Relaxed structures: NbMo3N4

The Nb and Mo atoms of NbMo3N4 were arranged in different patterns on the sites that they share. All patterns used one cell of 16 atoms with 8 of these sites, and the atoms and the lattice relaxed.

NbMo3N4 (P-6m2), P-6m2 order with 12% unlike pairs, unstable to distortion according to a learned potential, relaxed in PBE (VASP):
{"group": "P-6m2", "cell": {"a": 2.879, "c": 22.897}, "sites": [["Mo", "2g", 0, 0, 0.0618], ["Mo", "2g", 0, 0, 0.1856], ["Mo", "2g", 0, 0, 0.4381], ["N", "1e", "2/3", "1/3", 0], ["N", "1f", "2/3", "1/3", 0.5], ["N", "2h", "1/3", "2/3", 0.1237], ["N", "2h", "1/3", "2/3", 0.376], ["N", "2i", "2/3", "1/3", 0.2476], ["Nb", "2g", 0, 0, 0.3119]]}

NbMo3N4 (P-3m1), unstable to distortion according to a learned potential, relaxed in PBE (VASP):
{"group": "P-3m1", "cell": {"a": 2.879, "c": 22.898}, "sites": [["Mo", "1a", 0, 0, 0], ["Mo", "1b", 0, 0, 0.5], ["Mo", "2c", 0, 0, 0.2525], ["Mo", "2c", 0, 0, 0.3763], ["N", "2d", "1/3", "2/3", 0.062], ["N", "2d", "1/3", "2/3", 0.3144], ["N", "2d", "1/3", "2/3", 0.5618], ["N", "2d", "1/3", "2/3", 0.8094], ["Nb", "2c", 0, 0, 0.1262]]}

NbMo3N4 (P-6m2), P-6m2 order with 6% unlike pairs, unstable to distortion according to a learned potential, relaxed in PBE (VASP):
{"group": "P-6m2", "cell": {"a": 2.879, "c": 22.901}, "sites": [["Mo", "2g", 0, 0, 0.1908], ["Mo", "2g", 0, 0, 0.3145], ["Mo", "2g", 0, 0, 0.4381], ["N", "1e", "2/3", "1/3", 0], ["N", "1f", "2/3", "1/3", 0.5], ["N", "2h", "1/3", "2/3", 0.1289], ["N", "2h", "1/3", "2/3", 0.3764], ["N", "2i", "2/3", "1/3", 0.2526], ["Nb", "2g", 0, 0, 0.0643]]}
